Relaxed structures: CdSr2O3

The Sr and Cd atoms of CdSr2O3 were arranged in different patterns on the sites that they share. All patterns used one cell of 12 atoms with 6 of these sites, and the atoms and the lattice relaxed.

CdSr2O3 (Immm), relaxed in HSE06:
{"group": "Immm", "cell": {"a": 3.529, "b": 5.053, "c": 10.513}, "sites": [["Cd", "2c", 0, 0, 0.5], ["O", "2b", 0, 0.5, 0.5], ["O", "4j", 0, 0.5, 0.1564], ["Sr", "4i", 0, 0, 0.164]]}

CdSr2O3 (Immm), relaxed in PBEsol:
{"group": "Immm", "cell": {"a": 3.519, "b": 5.03, "c": 10.427}, "sites": [["Cd", "2c", 0, 0, 0.5], ["O", "2b", 0, 0.5, 0.5], ["O", "4j", 0, 0.5, 0.1575], ["Sr", "4i", 0, 0, 0.1641]]}

CdSr2O3 (C2/c), relaxed in PBEsol:
{"group": "C2/c", "cell": {"a": 6.042, "b": 10.611, "c": 6.082, "beta": 108.6}, "sites": [["Cd", "4e", 0, 0.421, 0.75], ["O", "4c", 0.25, 0.25, 0], ["O", "8f", 0.2385, 0.42, 0.5066], ["Sr", "4e", 0, 0.0847, 0.75], ["Sr", "4e", 0, 0.2537, 0.25]]}

CdSr2O3 (C2/c), relaxed in r2SCAN:
{"group": "C2/c", "cell": {"a": 6.087, "b": 10.678, "c": 6.114, "beta": 108.63}, "sites": [["Cd", "4e", 0, 0.4214, 0.75], ["O", "4c", 0.25, 0.25, 0], ["O", "8f", 0.237, 0.4205, 0.5068], ["Sr", "4e", 0, 0.0847, 0.75], ["Sr", "4e", 0, 0.2535, 0.25]]}

CdSr2O3 (C2/m), relaxed in PBEsol:
{"group": "C2/m", "cell": {"a": 6.122, "b": 10.607, "c": 6.028, "beta": 109.73}, "sites": [["Cd", "4h", 0, 0.334, 0.5], ["O", "4i", 0.241, 0.5, 0.7445], ["O", "8j", 0.2484, 0.3298, 0.2569], ["Sr", "2b", 0, 0.5, 0], ["Sr", "2c", 0, 0, 0.5], ["Sr", "4g", 0, 0.1691, 0]]}

CdSr2O3 (C2/m), relaxed in r2SCAN:
{"group": "C2/m", "cell": {"a": 6.154, "b": 10.664, "c": 6.074, "beta": 109.67}, "sites": [["Cd", "4h", 0, 0.3339, 0.5], ["O", "4i", 0.2397, 0.5, 0.7435], ["O", "8j", 0.2482, 0.3293, 0.2583], ["Sr", "2b", 0, 0.5, 0], ["Sr", "2c", 0, 0, 0.5], ["Sr", "4g", 0, 0.169, 0]]}
